Relaxed structures: SnS2

One point defect at a time was put into SnS2: S vacancy (site 1 of 2); S vacancy (site 2 of 2). The perfect cell has 24 atoms. Its lattice was held, and the atoms relaxed.

SnS2 (P63mc), relaxed in optB88-vdW (CP2K):
{"group": "P6_3mc", "cell": {"a": 3.75, "c": 11.708}, "sites": [["S", "2a", 0, 0, 0.0021], ["S", "2b", "1/3", "2/3", 0.748], ["Sn", "2b", "1/3", "2/3", 0.3749]]}

A neutral S vacancy (site 1 of 2) in SnS2 (P63mc), 24-atom cell, relaxed in PBE+D3(BJ) (VASP):
23
Lattice="7.3323 0 0 -3.6662 6.35 0 0 0 11.6403" pbc="T T T"
Sn 5.496 1.01 1.408
Sn -0.005 4.179 1.435
Sn 3.664 4.179 1.435
Sn 1.83 1.009 1.457
S -0.026 2.064 2.915
S 3.685 2.064 2.915
S -1.836 5.257 2.911
S 1.83 5.253 2.901
S 1.83 3.189 5.72
S -1.836 3.581 5.813
S 0.003 0.054 5.862
S 3.656 0.054 5.862
Sn -0.157 2.233 7.023
Sn 3.817 2.233 7.023
Sn 1.83 5.303 7.293
Sn -1.836 5.55 7.892
S 5.496 1.098 8.708
S 0.163 3.961 8.787
S 3.496 3.961 8.787
S 1.83 3.097 11.615
S 5.496 3.135 11.588
S -0.015 6.295 11.579
S 3.675 6.295 11.579

A neutral S vacancy (site 1 of 2) in SnS2 (P63mc), 24-atom cell, relaxed in optB88-vdW (CP2K):
23
Lattice="7.4998 0 0 -3.7499 6.495 0 0 0 11.7085" pbc="T T T"
Sn 5.621 1.036 1.411
Sn -0.005 4.277 1.446
Sn 3.748 4.277 1.446
Sn 1.872 1.036 1.461
S -0.027 2.109 2.926
S 3.77 2.109 2.926
S -1.878 5.385 2.926
S 1.872 5.383 2.916
S 1.872 3.289 5.722
S -1.878 3.612 5.788
S 0.052 0.046 5.946
S 3.691 0.046 5.946
Sn -0.165 2.298 7.007
Sn 3.908 2.298 7.007
Sn 1.872 5.45 7.34
Sn -1.878 5.674 8.115
S 5.621 1.139 8.747
S 0.184 4.023 8.826
S 3.559 4.023 8.826
S -0.016 6.438 11.639
S 3.759 6.438 11.639
S 1.872 3.172 11.684
S 5.621 3.215 11.654

A neutral S vacancy (site 2 of 2) in SnS2 (P63mc), 24-atom cell, relaxed in PBE+D3(BJ) (VASP):
23
Lattice="7.3323 0 0 -3.6662 6.35 0 0 0 11.6403" pbc="T T T"
S 1.853 3.157 0.03
Sn 5.696 0.938 0.795
Sn -0.003 4.229 1.446
Sn 1.997 1.136 1.719
Sn 3.676 4.044 1.719
S 4.002 1.916 2.923
S 0.012 2.075 2.856
S 1.87 5.293 2.856
S -1.834 5.286 3.019
S 7.281 0.023 5.835
S 1.805 3.185 5.832
S 3.619 0.025 5.856
S 5.449 3.194 5.856
Sn -0.042 2.139 7.31
Sn 3.61 2.143 7.347
Sn -1.885 5.315 7.33
Sn 1.787 5.308 7.31
S 1.758 1.079 8.808
S 5.453 1.079 8.816
S -0.038 4.249 8.796
S 3.605 4.279 8.808
S -2.005 3.475 11.58
S -0.351 6.34 11.58

A neutral S vacancy (site 2 of 2) in SnS2 (P63mc), 24-atom cell, relaxed in optB88-vdW (CP2K):
23
Lattice="7.4998 0 0 -3.7499 6.495 0 0 0 11.7085" pbc="T T T"
S 1.987 3.176 0.061
Sn 6.012 0.853 0.34
Sn 0.09 4.272 1.446
Sn 2.126 1.139 1.844
Sn 3.821 4.075 1.844
S -0.061 1.992 2.718
S 1.989 5.543 2.718
S -1.78 5.351 3.066
S 3.911 2.065 3.238
S 3.658 0.043 5.907
S 7.408 0.047 5.881
S 1.782 3.295 5.861
S 5.537 3.296 5.907
Sn -0.078 2.217 7.36
Sn 3.638 2.223 7.374
Sn 1.786 5.444 7.36
Sn -1.973 5.463 7.4
S 1.757 1.133 8.872
S 5.525 1.134 8.856
S -0.078 4.369 8.869
S 3.642 4.397 8.872
S -2.014 3.495 11.692
S -0.289 6.482 11.692
